Relaxed structures: CdMnTe2

The crystal structure of CdMnTe2 was changed from Pmn21 to I-42d, R3m or P4/mmm. The composition was held, and the atoms and the lattice relaxed within each structure's symmetry.

CdMnTe2 (I-42d), spin-polarized, not the ground state, relaxed in PBE (GPAW):
{"group": "I-42d", "cell": {"a": 6.454, "c": 12.933}, "sites": [["Cd", "4b", 0, 0, 0.5], ["Mn", "4a", 0, 0, 0], ["Te", "8d", 0.2334, 0.75, 0.125]]}

CdMnTe2 (R3m), spin-polarized, not the ground state, relaxed in PBE (GPAW):
{"group": "R3m", "cell": {"a": 4.586, "c": 22.232}, "sites": [["Cd", "3a", 0, 0, 0.9991], ["Mn", "3a", 0, 0, 0.5013], ["Te", "3a", 0, 0, 0.3789], ["Te", "3a", 0, 0, 0.8707]]}

CdMnTe2 (P4/mmm), spin-polarized, not the ground state, relaxed in PBE (GPAW):
{"group": "P4/mmm", "cell": {"a": 4.209, "c": 5.995}, "sites": [["Cd", "1a", 0, 0, 0], ["Mn", "1d", 0.5, 0.5, 0.5], ["Te", "1b", 0, 0, 0.5], ["Te", "1c", 0.5, 0.5, 0]]}
